Triclinic LaYO4 from first principles

This crystal was modelled from LaO2 (Amm2) by replacing 50% of the La by Y in an ordered pattern.

How was it computed?
HSE06: hybrid DFT (our DFT code), gave the structure
r2SCAN: meta-GGA DFT (our DFT code), relaxed for itself
MACE-MPA-0: machine-learned potential, relaxed for itself

Computing times, on virtual CPUs of a shared AMD EPYC server
Method | k-points | One run
HSE06 (our DFT code) | 4×4×4 | 79 s on 2 CPUs
r2SCAN (our DFT code) | 4×4×4 | 58 s on 1 CPU
MS0 (VASP) | 4×4×4 | not given
mBJ (VASP) | 4×4×4 | not given
r2SCAN0 (VASP) | 3×3×2 | not given
HSE06+BSE (VASP) | 4×4×4 | not given
MACE-MPA-0 | n/a | under 1 s on 1 CPU
One run is the wall time to compute the 12-atom cell from scratch, at fixed geometry with those k-points, plus any analysis of its bands, orbitals and charges, which differs between methods. The time of a method with +BSE in its name includes its semilocal bands and screening, but not the run whose gap it borrows.

Where are the atoms?
data_LaYO4
_symmetry_space_group_name_H-M 'P1'
_symmetry_Int_Tables_number 1
_cell_length_a 5.556
_cell_length_b 5.571
_cell_length_c 5.84
_cell_angle_alpha 100.57
_cell_angle_beta 102.84
_cell_angle_gamma 98.48
loop_
_atom_site_label
_atom_site_fract_x
_atom_site_fract_y
_atom_site_fract_z
O1 0.3234 0.3039 0.2654
O2 0.8152 0.8128 0.2457
O3 0.7965 0.2837 0.1739
O4 0.2961 0.795 0.1685
O5 0.0514 0.2433 0.7066
O6 0.6088 0.801 0.7011
O7 0.7824 0.6256 0.7135
O8 0.2323 0.0751 0.7148
Y1 0.0044 0.0061 0.0117
La1 0.4969 0.4916 0.9889
La2 0.1115 0.6091 0.4371
Y2 0.6135 0.0852 0.4025

What does the calculation predict?
Method | Band gap (eV) | Formation energy (eV/atom) | Volume per atom (Å³) | Bulk modulus (GPa)
HSE06 | 4.35 | −2.955 | 14.15 | n/a
r2SCAN | 2.85 | −3.109 | 14.18 | n/a
MACE-MPA-0 | n/a | −3.022 | 14.56 | 101

In HSE06 the gap is indirect.

What is known of its stability?
At 0 K, HSE06 finds no imaginary vibration at the zone centre. Its HSE06 energy of mixing from LaO2 and YO2 in the Amm2 structure is +12 meV/atom.